Relaxed structures: Ti2GaC

In Ti2GaC, one Ti atom in 16 was replaced by Sc, V or Ta. All runs used one cell of 32 atoms, in which the atoms and the lattice relaxed.

Ti2GaC (P63/mmc), relaxed in r2SCAN+SOC:
{"group": "P6_3/mmc", "cell": {"a": 3.068, "c": 13.358}, "sites": [["C", "2a", 0, 0, 0], ["Ga", "2d", "1/3", "2/3", 0.75], ["Ti", "4f", "1/3", "2/3", 0.0855]]}

Sc substituting for Ti in Ti2GaC (P63/mmc), 1 in 16, relaxed in r2SCAN:
{"group": "P3m1", "cell": {"a": 6.165, "c": 13.402}, "sites": [["C", "1b", "1/3", "2/3", 0.0016], ["C", "1b", "1/3", "2/3", 0.4986], ["C", "3d", 0.3326, 0.1663, 0.0004], ["C", "3d", 0.3398, 0.1699, 0.4967], ["Ga", "1a", 0, 0, 0.2498], ["Ga", "1c", "2/3", "1/3", 0.7489], ["Ga", "3d", 0.0042, 0.5021, 0.2492], ["Ga", "3d", 0.1796, 0.3593, 0.753], ["Sc", "1a", 0, 0, 0.5956], ["Ti", "1a", 0, 0, 0.914], ["Ti", "1c", "2/3", "1/3", 0.0862], ["Ti", "1c", "2/3", "1/3", 0.4107], ["Ti", "3d", 0.1659, 0.3318, 0.4139], ["Ti", "3d", 0.1664, 0.3329, 0.0857], ["Ti", "3d", 0.5, 0, 0.9163], ["Ti", "3d", 0.5002, 0.0004, 0.583]]}

Sc substituting for Ti in Ti2GaC (P63/mmc), 1 in 16, relaxed in PBEsol:
{"group": "P3m1", "cell": {"a": 6.116, "c": 13.346}, "sites": [["C", "1b", "1/3", "2/3", 0.0015], ["C", "1b", "1/3", "2/3", 0.4987], ["C", "3d", 0.3327, 0.1663, 0.0005], ["C", "3d", 0.3394, 0.1697, 0.4968], ["Ga", "1a", 0, 0, 0.2498], ["Ga", "1c", "2/3", "1/3", 0.7489], ["Ga", "3d", 0.0035, 0.5018, 0.2492], ["Ga", "3d", 0.1778, 0.3556, 0.7531], ["Sc", "1a", 0, 0, 0.5947], ["Ti", "1a", 0, 0, 0.9145], ["Ti", "1c", "2/3", "1/3", 0.086], ["Ti", "1c", "2/3", "1/3", 0.4109], ["Ti", "3d", 0.166, 0.3321, 0.4139], ["Ti", "3d", 0.1665, 0.3329, 0.0856], ["Ti", "3d", 0.5001, 0.0002, 0.9164], ["Ti", "3d", 0.5002, 0.0005, 0.5829]]}

Sc substituting for Ti in Ti2GaC (P63/mmc), 1 in 16, relaxed in r2SCAN+SOC:
{"group": "P3m1", "cell": {"a": 6.165, "c": 13.4}, "sites": [["C", "1b", "1/3", "2/3", 0.0016], ["C", "1b", "1/3", "2/3", 0.4986], ["C", "3d", 0.3326, 0.1663, 0.0004], ["C", "3d", 0.3398, 0.1699, 0.4967], ["Ga", "1a", 0, 0, 0.2498], ["Ga", "1c", "2/3", "1/3", 0.7489], ["Ga", "3d", 0.0042, 0.5021, 0.2492], ["Ga", "3d", 0.1796, 0.3592, 0.753], ["Sc", "1a", 0, 0, 0.5956], ["Ti", "1a", 0, 0, 0.9141], ["Ti", "1c", "2/3", "1/3", 0.0862], ["Ti", "1c", "2/3", "1/3", 0.4106], ["Ti", "3d", 0.1659, 0.3318, 0.4139], ["Ti", "3d", 0.1664, 0.3329, 0.0857], ["Ti", "3d", 0.5, 0, 0.9163], ["Ti", "3d", 0.5002, 0.0004, 0.583]]}

V substituting for Ti in Ti2GaC (P63/mmc), 1 in 16, relaxed in r2SCAN:
{"group": "P3m1", "cell": {"a": 6.12, "c": 13.299}, "sites": [["C", "1b", "1/3", "2/3", 0.5012], ["C", "1b", "1/3", "2/3", 0.9985], ["C", "3d", 0.3294, 0.1647, 0.5021], ["C", "3d", 0.3339, 0.1669, 0.9995], ["Ga", "1a", 0, 0, 0.25], ["Ga", "1c", "2/3", "1/3", 0.7509], ["Ga", "3d", 0.1596, 0.3191, 0.7477], ["Ga", "3d", 0.5004, 0.0008, 0.2505], ["Ti", "1a", 0, 0, 0.9147], ["Ti", "1c", "2/3", "1/3", 0.0851], ["Ti", "1c", "2/3", "1/3", 0.4171], ["Ti", "3d", 0.0004, 0.5002, 0.5877], ["Ti", "3d", 0.1664, 0.3328, 0.4152], ["Ti", "3d", 0.167, 0.334, 0.0852], ["Ti", "3d", 0.5001, 0.0002, 0.9128], ["V", "1a", 0, 0, 0.5803]]}

V substituting for Ti in Ti2GaC (P63/mmc), 1 in 16, relaxed in PBEsol:
{"group": "P3m1", "cell": {"a": 6.074, "c": 13.235}, "sites": [["C", "1b", "1/3", "2/3", 0.501], ["C", "1b", "1/3", "2/3", 0.9987], ["C", "3d", 0.3295, 0.1647, 0.5022], ["C", "3d", 0.3338, 0.1669, 0.9995], ["Ga", "1a", 0, 0, 0.25], ["Ga", "1c", "2/3", "1/3", 0.7508], ["Ga", "3d", 0.1604, 0.3208, 0.7478], ["Ga", "3d", 0.5004, 0.0007, 0.2505], ["Ti", "1a", 0, 0, 0.9146], ["Ti", "1c", "2/3", "1/3", 0.085], ["Ti", "1c", "2/3", "1/3", 0.4172], ["Ti", "3d", 0.0005, 0.5002, 0.5875], ["Ti", "3d", 0.1664, 0.3328, 0.4153], ["Ti", "3d", 0.1669, 0.3339, 0.0851], ["Ti", "3d", 0.5, 0, 0.913], ["V", "1a", 0, 0, 0.5804]]}

V substituting for Ti in Ti2GaC (P63/mmc), 1 in 16, relaxed in r2SCAN+SOC:
{"group": "P3m1", "cell": {"a": 6.12, "c": 13.299}, "sites": [["C", "1b", "1/3", "2/3", 0.5012], ["C", "1b", "1/3", "2/3", 0.9985], ["C", "3d", 0.3293, 0.1647, 0.5021], ["C", "3d", 0.3338, 0.1669, 0.9996], ["Ga", "1a", 0, 0, 0.25], ["Ga", "1c", "2/3", "1/3", 0.7509], ["Ga", "3d", 0.1596, 0.3192, 0.7477], ["Ga", "3d", 0.5004, 0.0008, 0.2505], ["Ti", "1a", 0, 0, 0.9147], ["Ti", "1c", "2/3", "1/3", 0.0851], ["Ti", "1c", "2/3", "1/3", 0.417], ["Ti", "3d", 0.0004, 0.5002, 0.5877], ["Ti", "3d", 0.1664, 0.3328, 0.4152], ["Ti", "3d", 0.167, 0.334, 0.0853], ["Ti", "3d", 0.5001, 0.0002, 0.9128], ["V", "1a", 0, 0, 0.5802]]}

Ta substituting for Ti in Ti2GaC (P63/mmc), 1 in 16, relaxed in r2SCAN:
{"group": "P3m1", "cell": {"a": 6.147, "c": 13.346}, "sites": [["C", "1b", "1/3", "2/3", 0.4995], ["C", "1b", "1/3", "2/3", 0.9999], ["C", "3d", 0.3331, 0.1666, 0.9998], ["C", "3d", 0.3343, 0.1672, 0.4994], ["Ga", "1a", 0, 0, 0.2496], ["Ga", "1c", "2/3", "1/3", 0.7506], ["Ga", "3d", 0.0002, 0.5001, 0.2496], ["Ga", "3d", 0.1684, 0.3368, 0.751], ["Ta", "1a", 0, 0, 0.5876], ["Ti", "1a", 0, 0, 0.914], ["Ti", "1c", "2/3", "1/3", 0.0853], ["Ti", "1c", "2/3", "1/3", 0.4149], ["Ti", "3d", 0, 0.5, 0.9146], ["Ti", "3d", 0.0004, 0.5002, 0.586], ["Ti", "3d", 0.1666, 0.3332, 0.0853], ["Ti", "3d", 0.1672, 0.3344, 0.4138]]}

Ta substituting for Ti in Ti2GaC (P63/mmc), 1 in 16, relaxed in PBEsol:
{"group": "P3m1", "cell": {"a": 6.102, "c": 13.281}, "sites": [["C", "1b", "1/3", "2/3", 0.0001], ["C", "1b", "1/3", "2/3", 0.4995], ["C", "3d", 0.3331, 0.1665, 0], ["C", "3d", 0.3348, 0.1674, 0.4992], ["Ga", "1a", 0, 0, 0.2497], ["Ga", "1c", "2/3", "1/3", 0.7506], ["Ga", "3d", 0.0003, 0.5002, 0.2495], ["Ga", "3d", 0.1685, 0.337, 0.7511], ["Ta", "1a", 0, 0, 0.5875], ["Ti", "1a", 0, 0, 0.9142], ["Ti", "1c", "2/3", "1/3", 0.0852], ["Ti", "1c", "2/3", "1/3", 0.4146], ["Ti", "3d", 0, 0.5, 0.9149], ["Ti", "3d", 0.0003, 0.5002, 0.5857], ["Ti", "3d", 0.1665, 0.3331, 0.0853], ["Ti", "3d", 0.1672, 0.3344, 0.4138]]}

Ta substituting for Ti in Ti2GaC (P63/mmc), 1 in 16, relaxed in r2SCAN+SOC:
{"group": "P3m1", "cell": {"a": 6.147, "c": 13.343}, "sites": [["C", "1b", "1/3", "2/3", 0], ["C", "1b", "1/3", "2/3", 0.4994], ["C", "3d", 0.3331, 0.1666, 0.9999], ["C", "3d", 0.3343, 0.1671, 0.4993], ["Ga", "1a", 0, 0, 0.2497], ["Ga", "1c", "2/3", "1/3", 0.7506], ["Ga", "3d", 0.0002, 0.5001, 0.2496], ["Ga", "3d", 0.1684, 0.3368, 0.7509], ["Ta", "1a", 0, 0, 0.5874], ["Ti", "1a", 0, 0, 0.9141], ["Ti", "1c", "2/3", "1/3", 0.0853], ["Ti", "1c", "2/3", "1/3", 0.4148], ["Ti", "3d", 0, 0.5, 0.9147], ["Ti", "3d", 0.0004, 0.5002, 0.5859], ["Ti", "3d", 0.1666, 0.3332, 0.0854], ["Ti", "3d", 0.1672, 0.3344, 0.4137]]}
